Relaxed structures: GeSi8C3

One point defect at a time was put into GeSi8C3: C vacancy (next to 2 C); Si vacancy (site 2 of 5). The perfect cell has 48 atoms. Its lattice was held, and the atoms relaxed.

GeSi8C3 (Pmm2), relaxed in r2SCAN:
{"group": "Pmm2", "cell": {"a": 3.44, "b": 10.608, "c": 4.969}, "sites": [["C", "1c", 0.5, 0, 0.1977], ["C", "2h", 0.5, 0.1257, 0.0194], ["Ge", "1a", 0, 0, 0.4403], ["Si", "1b", 0, 0.5, 0.7158], ["Si", "1d", 0.5, 0.5, 0.0177], ["Si", "2g", 0, 0.1445, 0.8098], ["Si", "2g", 0, 0.3084, 0.5163], ["Si", "2h", 0.5, 0.2879, 0.2188]]}

GeSi8C3 (Pmm2), relaxed in PBEsol:
{"group": "Pmm2", "cell": {"a": 3.403, "b": 10.627, "c": 4.942}, "sites": [["C", "1c", 0.5, 0, 0.1966], ["C", "2h", 0.5, 0.1234, 0.0205], ["Ge", "1a", 0, 0, 0.4385], ["Si", "1b", 0, 0.5, 0.7116], ["Si", "1d", 0.5, 0.5, 0.0238], ["Si", "2g", 0, 0.1433, 0.8129], ["Si", "2g", 0, 0.3071, 0.5183], ["Si", "2h", 0.5, 0.2862, 0.2131]]}

GeSi8C3 (Pmm2), relaxed in r2SCAN+rVV10:
{"group": "Pmm2", "cell": {"a": 3.429, "b": 10.604, "c": 4.959}, "sites": [["C", "1c", 0.5, 0, 0.1981], ["C", "2h", 0.5, 0.1254, 0.0193], ["Ge", "1a", 0, 0, 0.4403], ["Si", "1b", 0, 0.5, 0.715], ["Si", "1d", 0.5, 0.5, 0.0191], ["Si", "2g", 0, 0.1443, 0.81], ["Si", "2g", 0, 0.3082, 0.5167], ["Si", "2h", 0.5, 0.2877, 0.2177]]}

A neutral C vacancy (next to 2 C) in GeSi8C3 (Pmm2), 48-atom cell, relaxed in r2SCAN:
{"group": "Amm2", "cell": {"a": 10.608, "b": 13.761, "c": 9.938}, "sites": [["C", "2a", 0, 0, 0.518], ["C", "4c", 0.1232, 0, 0.6104], ["C", "4c", 0.1698, 0, 0.1408], ["C", "4d", 0, 0.2478, 0.5223], ["C", "8f", 0.1255, 0.2496, 0.1121], ["Ge", "4d", 0, 0.115, 0.9251], ["Ge", "4d", 0, 0.1247, 0.4005], ["Si", "2b", 0.5, 0, 0.1092], ["Si", "2b", 0.5, 0, 0.6181], ["Si", "4c", 0.2875, 0, 0.5157], ["Si", "4c", 0.2952, 0, 0.0125], ["Si", "4e", 0.5, 0.1219, 0.2678], ["Si", "4e", 0.5, 0.1275, 0.7668], ["Si", "4e", 0.5, 0.2466, 0.1166], ["Si", "8f", 0.1283, 0.1259, 0.7144], ["Si", "8f", 0.1481, 0.1239, 0.2176], ["Si", "8f", 0.2885, 0.2473, 0.0167], ["Si", "8f", 0.2995, 0.125, 0.8617], ["Si", "8f", 0.3089, 0.1275, 0.3704]]}

A neutral C vacancy (next to 2 C) in GeSi8C3 (Pmm2), 48-atom cell, relaxed in PBEsol:
{"group": "Amm2", "cell": {"a": 10.627, "b": 13.611, "c": 9.884}, "sites": [["C", "2a", 0, 0, 0.5183], ["C", "4c", 0.1214, 0, 0.609], ["C", "4c", 0.1635, 0, 0.1353], ["C", "4d", 0, 0.2499, 0.5242], ["C", "8f", 0.1222, 0.2488, 0.1118], ["Ge", "4d", 0, 0.1062, 0.93], ["Ge", "4d", 0, 0.126, 0.4011], ["Si", "2b", 0.5, 0, 0.1065], ["Si", "2b", 0.5, 0, 0.6173], ["Si", "4c", 0.2861, 0, 0.5184], ["Si", "4c", 0.2943, 0, 0.0125], ["Si", "4e", 0.5, 0.1217, 0.2706], ["Si", "4e", 0.5, 0.1294, 0.769], ["Si", "4e", 0.5, 0.2454, 0.1123], ["Si", "8f", 0.1245, 0.1255, 0.7134], ["Si", "8f", 0.1465, 0.1243, 0.2164], ["Si", "8f", 0.2862, 0.2464, 0.0221], ["Si", "8f", 0.2973, 0.1262, 0.8584], ["Si", "8f", 0.3073, 0.1289, 0.3695]]}

A neutral C vacancy (next to 2 C) in GeSi8C3 (Pmm2), 48-atom cell, relaxed in r2SCAN+rVV10:
{"group": "Amm2", "cell": {"a": 10.604, "b": 13.717, "c": 9.918}, "sites": [["C", "2a", 0, 0, 0.5181], ["C", "4c", 0.1232, 0, 0.6103], ["C", "4c", 0.1682, 0, 0.1396], ["C", "4d", 0, 0.2489, 0.5227], ["C", "8f", 0.1251, 0.2492, 0.1123], ["Ge", "4d", 0, 0.1124, 0.9243], ["Ge", "4d", 0, 0.1252, 0.4005], ["Si", "2b", 0.5, 0, 0.1088], ["Si", "2b", 0.5, 0, 0.6178], ["Si", "4c", 0.2874, 0, 0.516], ["Si", "4c", 0.295, 0, 0.0127], ["Si", "4e", 0.5, 0.1218, 0.2682], ["Si", "4e", 0.5, 0.1276, 0.767], ["Si", "4e", 0.5, 0.2465, 0.1161], ["Si", "8f", 0.1284, 0.1258, 0.7145], ["Si", "8f", 0.1478, 0.1239, 0.2179], ["Si", "8f", 0.2883, 0.2472, 0.0173], ["Si", "8f", 0.2996, 0.1251, 0.8613], ["Si", "8f", 0.3088, 0.1277, 0.3703]]}

A neutral Si vacancy (site 2 of 5) in GeSi8C3 (Pmm2), 48-atom cell, relaxed in r2SCAN:
47
Lattice="-6.8804 0 -4.9689 6.8804 0 -4.9689 0 -10.6077 0" pbc="T T T"
Si -1.489 -3.068 -8.804
Ge 0.013 -0.02 -7.75
Si 0.492 -3.302 -7.498
Si 2.948 -3.302 -7.498
Si -3.433 -7.308 -7.364
Si 0.005 -7.321 -7.36
Si 3.435 -7.321 -7.36
Si -3.344 -3.262 -7.37
Si 0.019 -5.258 -6.398
Si 3.421 -5.258 -6.398
Si -3.538 -5.289 -6.309
Si -3.437 -9.073 -5.921
Si -0.008 -9.087 -5.918
Si 3.448 -9.087 -5.918
Si 0.021 -1.615 -5.929
Si 3.419 -1.615 -5.929
Si -3.503 -1.541 -5.859
C -5.16 -1.133 -5.015
C -1.726 -9.284 -4.87
C 1.72 -9.282 -4.865
C 5.166 -9.284 -4.87
C -5.16 -9.226 -4.892
Si -1.727 -5.287 -4.915
Si 1.72 -5.34 -4.865
Si 5.168 -5.287 -4.915
C -1.767 -1.365 -4.865
C 5.207 -1.365 -4.865
C 1.72 -1.342 -4.855
Si -5.16 -5.319 -4.666
C -5.16 -10.574 -4.032
C -1.731 -0.02 -3.993
C 1.72 -0.011 -3.976
C 5.171 -0.02 -3.993
Si 1.72 -7.572 -3.873
Si -5.16 -7.541 -3.914
Si -1.723 -7.546 -3.894
Si 5.163 -7.546 -3.894
Si -1.951 -3.068 -3.835
Si 1.72 -3.065 -3.849
Ge -3.453 -0.02 -2.781
Ge -0.012 -0.015 -2.789
Ge 3.453 -0.015 -2.789
Si -0.007 -7.308 -2.395
Si -0.096 -3.262 -2.401
Si 0.098 -5.289 -1.34
Si -0.003 -9.073 -0.952
Si 0.063 -1.541 -0.89

A neutral Si vacancy (site 2 of 5) in GeSi8C3 (Pmm2), 48-atom cell, relaxed in PBEsol:
47
Lattice="-6.8053 0 -4.9419 6.8053 0 -4.9419 0 -10.6267 0" pbc="T T T"
Si -1.476 -3.057 -8.789
Ge 0.014 -0.02 -7.717
Si 0.491 -3.272 -7.486
Si 2.911 -3.272 -7.486
Si -3.393 -7.329 -7.313
Si 0.003 -7.345 -7.306
Si 3.4 -7.345 -7.306
Si -3.302 -3.264 -7.327
Si 0.004 -5.248 -6.404
Si 3.399 -5.248 -6.404
Si -3.548 -5.299 -6.281
Si -3.398 -9.106 -5.877
Si -0.007 -9.119 -5.867
Si 3.409 -9.119 -5.867
Si 0.014 -1.612 -5.878
Si 3.388 -1.612 -5.878
Si -3.463 -1.546 -5.808
C -5.104 -1.135 -4.961
C -5.104 -9.257 -4.854
Si -1.719 -5.3 -4.874
Si 5.122 -5.3 -4.874
C -1.704 -9.328 -4.835
C 1.701 -9.326 -4.83
C 5.106 -9.328 -4.835
Si 1.701 -5.344 -4.835
C -1.736 -1.346 -4.837
C 1.701 -1.324 -4.822
C 5.139 -1.346 -4.837
Si -5.104 -5.284 -4.538
C -5.104 -10.582 -4.006
C -1.71 -0.023 -3.978
C 1.701 -0.014 -3.959
C 5.112 -0.023 -3.978
Si -5.104 -7.56 -3.914
Si -1.707 -7.578 -3.903
Si 1.701 -7.601 -3.883
Si 5.109 -7.578 -3.903
Si 1.701 -3.054 -3.858
Si -1.927 -3.057 -3.847
Ge -3.416 -0.02 -2.776
Ge -0.013 -0.028 -2.777
Ge 3.415 -0.028 -2.777
Si -0.009 -7.329 -2.371
Si -0.101 -3.264 -2.385
Si 0.146 -5.299 -1.339
Si -0.005 -9.106 -0.935
Si 0.06 -1.546 -0.866

A neutral Si vacancy (site 2 of 5) in GeSi8C3 (Pmm2), 48-atom cell, relaxed in r2SCAN+rVV10:
47
Lattice="-6.8584 0 -4.9591 6.8584 0 -4.9591 0 -10.6037 0" pbc="T T T"
Si -1.485 -3.066 -8.79
Ge 0.012 -0.019 -7.734
Si 0.492 -3.296 -7.489
Si 2.937 -3.296 -7.489
Si -3.333 -3.262 -7.354
Si -3.421 -7.305 -7.347
Si 0.004 -7.318 -7.342
Si 3.425 -7.318 -7.342
Si 0.016 -5.252 -6.393
Si 3.413 -5.252 -6.393
Si -3.532 -5.286 -6.296
Si -3.426 -9.072 -5.91
Si -0.008 -9.085 -5.905
Si 3.437 -9.085 -5.905
Si 0.019 -1.614 -5.918
Si 3.41 -1.614 -5.918
Si -3.491 -1.542 -5.846
C -5.144 -1.134 -4.999
C -1.72 -9.284 -4.861
C 1.715 -9.281 -4.855
C 5.149 -9.284 -4.861
C -5.144 -9.224 -4.881
Si -1.721 -5.283 -4.902
Si 1.715 -5.338 -4.856
Si 5.15 -5.283 -4.902
C -1.758 -1.366 -4.857
C 5.187 -1.366 -4.857
C 1.715 -1.342 -4.846
Si -5.144 -5.312 -4.644
C -5.144 -10.569 -4.019
C -1.724 -0.021 -3.984
C 1.715 -0.012 -3.966
C 5.153 -0.021 -3.984
Si 1.715 -7.57 -3.87
Si -5.144 -7.538 -3.909
Si -1.718 -7.544 -3.892
Si 5.147 -7.544 -3.892
Si -1.944 -3.066 -3.831
Si 1.715 -3.063 -3.846
Ge -3.441 -0.019 -2.775
Ge -0.012 -0.017 -2.782
Ge 3.441 -0.017 -2.782
Si -0.008 -7.305 -2.388
Si -0.096 -3.262 -2.395
Si 0.102 -5.286 -1.337
Si -0.004 -9.072 -0.95
Si 0.062 -1.542 -0.886
